Relaxed structures: EuB6

One point defect at a time was put into EuB6: Eu vacancy; Eu interstitial. The perfect cell has 28 atoms. Its lattice was held, and the atoms relaxed.

EuB6 (Pm-3m), spin-polarized, relaxed in PBEsol (VASP):
{"group": "Pm-3m", "cell": {"a": 4.127}, "sites": [["B", "6f", 0.2006, 0.5, 0.5], ["Eu", "1a", 0, 0, 0]]}

A neutral Eu vacancy in EuB6 (Pm-3m), 28-atom cell, spin-polarized, relaxed in PBEsol (VASP):
{"group": "Im-3m", "cell": {"a": 8.254}, "sites": [["B", "48k", 0.1, 0.2492, 0.2492], ["Eu", "6b", 0, 0, 0.5]]}
